Relaxed structures: BaFCl

In BaFCl, every Ba atom was replaced by Ca or Sr. Each began in the structure of BaFCl, and the atoms and the lattice relaxed within its symmetry.

SrFCl (P4/nmm), held on the lattice of BaFCl, relaxed in PBE:
{"group": "P4/nmm", "origin": 2, "cell": {"a": 4.431, "c": 7.328}, "sites": [["Cl", "2c", 0.25, 0.25, 0.3445], ["F", "2a", 0.25, 0.75, 0], ["Sr", "2c", 0.25, 0.25, 0.8135]]}
